CaCdHgF6 (Imm2)

This crystal was modelled from Ca2HgF6 (Immm) by replacing 50% of the Ca by Sr in an ordered pattern, then replacing Sr by Cd.

Method
We optimised the atoms and lattice with plane-wave r2SCAN in our DFT code, keeping the symmetry. We then ran the hybrid HSE06 (our DFT code) on the result. For comparison we relaxed it with PBEsol (our DFT code).

Computing times, on virtual CPUs of a shared AMD EPYC server
Method | k-points | One run
r2SCAN (our DFT code) | 7×7×7 | 75 s on 1 CPU
PBEsol (our DFT code) | 7×7×7 | 45 s on 1 CPU
TM (VASP) | 7×7×7 | not given
r2SCAN+D4 (our DFT code) | 7×7×7 | 51 s on 1 CPU
DD-PBE0 (our DFT code) | 4×4×4 | 96 s on 1 CPU
HSE06 (our DFT code) | 4×4×4 | 91 s on 1 CPU
One run is the wall time to compute the 9-atom cell from scratch, at fixed geometry with those k-points, plus any analysis of its bands, orbitals and charges, which differs between methods. One run of DD-PBE0 (our DFT code) leaves out the run for its permittivity. Semilocal runs correct the energies, forces and stresses of HSE06 (our DFT code) for a coarse k-mesh, and a single run's time leaves them out.

Spin-orbit coupling is left out of the properties listed below, though the crystal holds Hg. The HSE06 k-mesh is coarse, which can put its gap about 0.05 eV off.

Structure
The crystal is orthorhombic (Imm2). Its primitive cell in extended XYZ format, in Å:
9
Lattice="0 -3.8549 0 -5.468 0 0 2.734 1.9275 -5.7979" pbc="T T T"
F -4.057 -1.927 -0.007
F -1.411 -1.927 -0.007
F 1.352 -1.927 -3.83
F -4.075 0 -1.961
F -1.352 -1.927 -3.83
F -1.393 0 -1.961
Cd -2.734 -1.927 -1.94
Ca 0 0 -3.853
Hg 0 0 -0.005

Ca has 8 F at 2.35 to 2.36 Å; Cd has 8 F at 2.34 to 2.35 Å; Hg has 8 F at 2.39 to 2.41 Å.

Properties
Band gap (eV): r2SCAN gives 3.19, HSE06 gives 4.58, PBEsol gives 2.49
Formation energy (eV/atom): r2SCAN gives −2.782, PBEsol gives −2.510
Volume per atom (Å³): r2SCAN gives 13.58, PBEsol gives 13.51
Mean static permittivity: r2SCAN gives 8.5, PBEsol gives 9.5
Bulk modulus (GPa): PBEsol gives 98
Harmonic-mean electron mass (m_e): r2SCAN gives 0.506, HSE06 gives 0.514, PBEsol gives 0.471

In r2SCAN the gap is nearly direct; the valence edge is mainly F p and Hg d. The hybrid DD-PBE0 in our DFT code disagrees on the band gap, giving 6.75 eV.

Stability
At 0 K, r2SCAN finds no imaginary vibration at the zone centre.